Triclinic YSc2Hf3C5N from first principles

This crystal was derived from YSc2Hf3N6 (C2/m) by replacing 83.3% of the N by C in an ordered pattern.

Structure relaxed by r2SCAN in the program VASP. Relaxed separately: PBEsol (VASP) and the machine-learned potential PET-OMAD-S.

Computing times, on virtual CPUs of a shared Intel Xeon server
Method | k-points | One run
r2SCAN (VASP) | 7×7×6 | 3.6 min on 16 CPUs
PBEsol (VASP) | 7×7×6 | 3.6 min on 8 CPUs
TM (VASP) | 7×7×6 | 12 min on 8 CPUs
PET-OMAD-S | n/a | under 1 s on 1 CPU
One run is the wall time to compute the 12-atom cell from scratch, at fixed geometry with those k-points, plus any analysis of its bands, orbitals and charges, which differs between methods.

The formation energy's elemental references include diamond-cubic C. The density of states is a broadened average over interpolated bands, and can be 20% or more from the value at the Fermi level itself.

data_YSc2Hf3C5N
_symmetry_space_group_name_H-M 'P1'
_symmetry_Int_Tables_number 1
_cell_length_a 5.741
_cell_length_b 5.743
_cell_length_c 5.78
_cell_angle_alpha 80.34
_cell_angle_beta 70.56
_cell_angle_gamma 60.05
loop_
_atom_site_label
_atom_site_fract_x
_atom_site_fract_y
_atom_site_fract_z
C1 0.2526 0.0007 0.2636
C2 0.7492 0.9978 0.7347
C3 0.5719 0.3409 0.2633
C4 0.4282 0.6596 0.7352
C5 0.0879 0.3414 0.736
N1 0.9118 0.6599 0.2656
Sc1 0.3297 0.3368 0
Sc2 0.67 0.6653 0.0011
Y1 0.9991 0.9951 0.0016
Hf1 0.5013 0.9982 0.5009
Hf2 0.165 0.6658 0.4988
Hf3 0.8333 0.3384 0.4992

Method | Formation energy (eV/atom) | Volume per atom (Å³) | Bulk modulus (GPa) | Density of states within 0.4 eV of E_F (states/eV per atom)
r2SCAN | −1.008 | 12.98 | n/a | 0.38
PBEsol | −0.871 | 12.65 | n/a | 0.37
PET-OMAD-S | −0.863 | 12.67 | 189 | n/a

It has no band gap in r2SCAN.

At 0 K, PET-OMAD-S finds no imaginary vibration at the zone centre. Its r2SCAN energy of mixing from YSc2Hf3N6 and YSc2Hf3C6 in the C2/m structure is −42 meV/atom.